Relaxed structures: MnGa

Films of MnGa were cut with (110) or (101) faces. Each has the bulk's composition, and bare surfaces. Indices refer to the conventional cell of the ordered crystal (P4/mmm). On the cubic axes of the simpler crystal in which Mn and Ga aren't told apart, (110) is of the type {100} and (101) is of the type {111}. The in-plane lattice was held at the bulk's, and all atoms relaxed.

The (110) surface of MnGa (P4/mmm), 13.4 Å film, spin-polarized, relaxed in PBE (GPAW):
14
Lattice="3.6492 0 0 0 3.8442 0 0 0 24.4942" pbc="T T F"
Ga 0 1.922 6.276
Mn 1.825 0 6.472
Ga 0 0 8.339
Mn 1.825 1.922 8.429
Mn 1.825 0 10.335
Ga 0 1.922 10.311
Ga 0 0 12.247
Mn 1.825 1.922 12.247
Mn 1.825 0 14.16
Ga 0 1.922 14.183
Mn 1.825 1.922 16.065
Ga 0 0 16.155
Mn 1.825 0 18.022
Ga 0 1.922 18.218
